Relaxed structures: HfTiO4

One point defect at a time was put into HfTiO4: O vacancy (next to 1 Hf and 2 Ti); Ti vacancy; Hf-on-Ti antisite. The perfect cell has 24 atoms. Its lattice was held, and the atoms relaxed.

HfTiO4 (Pnc2), relaxed in HSE06:
{"group": "Pnc2", "cell": {"a": 5.018, "b": 4.759, "c": 5.646}, "sites": [["Hf", "2b", 0.5, 0, 0.8208], ["O", "4c", 0.1625, 0.2434, 0.8846], ["O", "4c", 0.3171, 0.71, 0.6119], ["Ti", "2a", 0, 0, 0.1863]]}

A neutral O vacancy (next to 1 Hf and 2 Ti) in HfTiO4 (Pnc2), 24-atom cell, relaxed in HSE06:
23
Lattice="-5.0178 4.7587 0 5.0178 4.7587 0 0 -4.7587 -5.646" pbc="T T T"
O 1.559 -1.029 -5.037
O -1.63 1.016 -4.995
O 3.426 0.988 -5.006
O 1.568 3.76 -5.017
Ti -0.049 -0.067 -4.665
Ti -0.005 4.753 -4.57
Hf 2.547 2.41 -3.86
Hf -2.524 2.397 -3.816
O -0.798 -1.232 -3.469
O -4.206 1.233 -3.463
O 0.811 1.315 -3.462
O -0.836 3.57 -3.416
O -1.594 1.395 -2.162
O -3.419 3.388 -2.16
O 1.616 3.408 -2.207
O -1.591 6.14 -2.181
Ti 0.106 2.234 -1.952
Ti 0.002 7.133 -1.752
Hf -2.503 4.78 -0.99
Hf 2.505 4.753 -1.002
O 0.829 1.163 -0.652
O 4.196 3.6 -0.633
O 0.808 5.913 -0.643

A neutral O vacancy (next to 1 Hf and 2 Ti) in HfTiO4 (Pnc2), 24-atom cell, relaxed in PBEsol:
23
Lattice="-5.0106 4.7545 0 5.0106 4.7545 0 0 -4.7545 -5.6299" pbc="T T T"
O 1.552 -1.037 -5.028
O -1.615 0.991 -4.986
O 3.416 0.997 -5
O 1.575 3.744 -5.014
Ti -0.01 -0.016 -4.6
Ti -0.01 4.743 -4.57
Hf 2.551 2.412 -3.851
Hf -2.521 2.384 -3.821
O -0.794 -1.227 -3.452
O 0.816 1.297 -3.459
O -4.195 1.232 -3.444
O -0.837 3.556 -3.4
O -1.598 1.381 -2.166
O -3.41 3.388 -2.171
O 1.617 3.407 -2.207
O -1.593 6.126 -2.179
Ti 0.078 2.272 -1.922
Ti 0.005 7.119 -1.755
Hf 2.499 4.748 -1.008
Hf -2.531 4.781 -1.002
O 0.835 1.166 -0.635
O 4.183 3.597 -0.619
O 0.805 5.904 -0.629

A neutral O vacancy (next to 1 Hf and 2 Ti) in HfTiO4 (Pnc2), 24-atom cell, relaxed in r2SCAN:
23
Lattice="-5.0301 4.7575 0 5.0301 4.7575 0 0 -4.7575 -5.653" pbc="T T T"
O 1.567 -1.035 -5.042
O -1.623 0.997 -5.011
O 3.432 1.002 -5.019
O 1.588 3.745 -5.032
Ti -0.018 -0.026 -4.623
Ti -0.005 4.748 -4.589
Hf 2.544 2.401 -3.857
Hf -2.526 2.384 -3.832
O -0.807 -1.232 -3.478
O -4.208 1.229 -3.465
O 0.811 1.302 -3.476
O -0.84 3.561 -3.43
O -1.604 1.381 -2.173
O -3.425 3.395 -2.183
O 1.621 3.409 -2.207
O -1.598 6.126 -2.187
Ti 0.072 2.28 -1.905
Ti 0.005 7.127 -1.764
Hf -2.53 4.779 -1.004
Hf 2.51 4.752 -1.006
O 0.84 1.164 -0.637
O 4.203 3.6 -0.633
O 0.814 5.914 -0.641

A neutral Ti vacancy in HfTiO4 (Pnc2), 24-atom cell, spin-polarized, relaxed in HSE06:
23
Lattice="-5.0178 4.7587 0 5.0178 4.7587 0 0 -4.7587 -5.646" pbc="T T T"
O 1.463 -0.925 -5.064
O 3.555 0.925 -5.064
O -1.529 1.07 -5.146
O 1.529 3.689 -5.146
Ti -0.164 -0.113 -4.49
Ti 0.164 4.872 -4.49
Hf 2.331 2.2 -4.026
Hf -2.331 2.558 -4.026
O -1.174 -1.143 -3.52
O -3.844 1.143 -3.52
O 0.698 1.14 -3.325
O -0.698 3.619 -3.325
O 3.397 1.188 -2.442
O -3.397 3.571 -2.442
O -1.637 1.52 -2.21
O 1.637 3.239 -2.21
Ti 0 2.379 -1.733
Hf 2.509 4.759 -1.227
Hf -2.509 4.759 -0.968
O 0.842 1.16 -0.593
O -0.842 3.599 -0.593
O 3.852 3.592 -0.209
O 1.166 5.926 -0.209

A neutral Ti vacancy in HfTiO4 (Pnc2), 24-atom cell, spin-polarized, relaxed in PBEsol:
23
Lattice="-5.0106 4.7545 0 5.0106 4.7545 0 0 -4.7545 -5.6299" pbc="T T T"
O 1.401 -1.01 -5.123
O 3.61 1.01 -5.123
O -1.499 1.059 -5.121
O 1.499 3.695 -5.121
Ti -0.15 -0.121 -4.47
Ti 0.15 4.876 -4.47
Hf 2.313 2.189 -4.02
Hf -2.313 2.566 -4.02
O -1.159 -1.195 -3.499
O -3.852 1.195 -3.499
O 0.63 1.196 -3.29
O -0.63 3.559 -3.29
O 3.263 1.051 -2.544
O -3.263 3.703 -2.544
O -1.629 1.49 -2.212
O 1.629 3.265 -2.212
Ti 0 2.377 -1.683
Hf 2.505 4.755 -1.18
Hf -2.505 4.755 -1.011
O 0.876 1.172 -0.565
O -0.876 3.583 -0.565
O 3.798 3.601 -0.114
O 1.213 5.908 -0.114

A neutral Ti vacancy in HfTiO4 (Pnc2), 24-atom cell, spin-polarized, relaxed in r2SCAN:
23
Lattice="-5.0301 4.7575 0 5.0301 4.7575 0 0 -4.7575 -5.653" pbc="T T T"
O -1.536 1.074 -5.154
O 1.536 3.683 -5.154
O 1.446 -0.947 -5.087
O 3.585 0.947 -5.087
Ti -0.169 -0.107 -4.493
Ti 0.169 4.864 -4.493
Hf 2.34 2.191 -4.031
Hf -2.34 2.567 -4.031
O -1.191 -1.145 -3.515
O -3.839 1.145 -3.515
O 0.7 1.136 -3.319
O -0.7 3.622 -3.319
O 3.394 1.171 -2.465
O -3.394 3.587 -2.465
O -1.635 1.514 -2.218
O 1.635 3.244 -2.218
Ti 0 2.379 -1.714
Hf 2.515 4.757 -1.226
Hf -2.515 4.757 -1.002
O 0.859 1.162 -0.585
O -0.859 3.595 -0.585
O 3.843 3.591 -0.193
O 1.187 5.924 -0.193

A neutral Hf-on-Ti antisite in HfTiO4 (Pnc2), 24-atom cell, relaxed in HSE06:
24
Lattice="-5.0178 4.7587 0 5.0178 4.7587 0 0 -4.7587 -5.646" pbc="T T T"
O 1.589 -1.032 -5.008
O -1.557 1.011 -5.048
O 3.429 1.032 -5.008
O 1.557 3.748 -5.048
Ti 0.029 -0.012 -4.61
Ti -0.029 4.771 -4.61
Hf -2.439 2.389 -3.864
Hf 2.439 2.37 -3.864
O -0.868 -1.22 -3.477
O -4.149 1.22 -3.477
O 0.772 1.214 -3.458
O -0.772 3.545 -3.458
O 3.343 1.323 -2.253
O -3.343 3.436 -2.253
O -1.592 1.385 -2.186
O 1.592 3.373 -2.186
Ti 0 2.379 -1.754
Hf 0 7.138 -1.816
Hf -2.509 4.759 -1
Hf 2.509 4.759 -1.015
O 0.813 1.159 -0.643
O -0.813 3.6 -0.643
O 4.153 3.659 -0.536
O 0.865 5.858 -0.536

A neutral Hf-on-Ti antisite in HfTiO4 (Pnc2), 24-atom cell, relaxed in PBEsol:
24
Lattice="-5.0106 4.7545 0 5.0106 4.7545 0 0 -4.7545 -5.6299" pbc="T T T"
O 1.586 -1.035 -5.003
O -1.554 1.015 -5.04
O 3.425 1.035 -5.003
O 1.554 3.739 -5.04
Ti 0.025 -0.018 -4.592
Ti -0.025 4.772 -4.592
Hf -2.432 2.392 -3.864
Hf 2.432 2.363 -3.864
O -0.878 -1.22 -3.458
O -4.133 1.22 -3.458
O 0.774 1.213 -3.433
O -0.774 3.541 -3.433
O 3.344 1.315 -2.255
O -3.344 3.439 -2.255
O -1.591 1.381 -2.187
O 1.591 3.374 -2.187
Hf 0 7.132 -1.804
Ti 0 2.377 -1.75
Hf -2.505 4.755 -1.004
Hf 2.505 4.755 -1.025
O 0.819 1.157 -0.628
O -0.819 3.598 -0.628
O 4.139 3.648 -0.527
O 0.871 5.861 -0.527

A neutral Hf-on-Ti antisite in HfTiO4 (Pnc2), 24-atom cell, relaxed in r2SCAN:
24
Lattice="-5.0301 4.7575 0 5.0301 4.7575 0 0 -4.7575 -5.653" pbc="T T T"
O -1.564 1.017 -5.055
O 1.564 3.74 -5.055
O 1.595 -1.038 -5.017
O 3.435 1.038 -5.017
Ti 0.026 -0.015 -4.615
Ti -0.026 4.772 -4.615
Hf -2.446 2.389 -3.87
Hf 2.446 2.368 -3.87
O -0.874 -1.222 -3.478
O -4.157 1.222 -3.478
O 0.78 1.215 -3.457
O -0.78 3.542 -3.457
O 3.355 1.318 -2.255
O -3.355 3.44 -2.255
O -1.598 1.377 -2.192
O 1.598 3.38 -2.192
Ti 0 2.379 -1.759
Hf 0 7.136 -1.815
Hf -2.515 4.757 -1.002
Hf 2.515 4.757 -1.019
O 0.82 1.157 -0.639
O -0.82 3.6 -0.639
O 4.16 3.655 -0.54
O 0.87 5.86 -0.54
